Relaxed structures: BiNbCl8

In BiNbCl8, a fraction x of the Bi atoms was replaced by Sb. Every composition used one cell of 20 atoms with 2 of these sites, and the atoms and the lattice relaxed.

BiNbCl8 (P2), relaxed in PBE+D3(BJ) (GPAW):
{"group": "P2", "cell": {"a": 6.204, "b": 7.595, "c": 6.464, "beta": 109.12}, "sites": [["Bi", "1d", 0.5, 0.6804, 0.5], ["Cl", "2e", 0.223, 0.8934, 0.269], ["Cl", "2e", 0.2634, 0.1433, 0.7699], ["Cl", "2e", 0.2641, 0.5884, 0.7852], ["Cl", "2e", 0.2655, 0.3653, 0.2222], ["Nb", "1c", 0.5, 0.3388, 0]]}

SbNbCl8 (P2), relaxed in PBE+D3(BJ) (GPAW):
{"group": "P2", "cell": {"a": 6.211, "b": 7.42, "c": 6.513, "beta": 109.85}, "sites": [["Cl", "2e", 0.2352, 0.8846, 0.2775], ["Cl", "2e", 0.2613, 0.3659, 0.214], ["Cl", "2e", 0.2627, 0.1427, 0.7662], ["Cl", "2e", 0.2699, 0.5986, 0.7798], ["Nb", "1c", 0.5, 0.3432, 0], ["Sb", "1d", 0.5, 0.6734, 0.5]]}
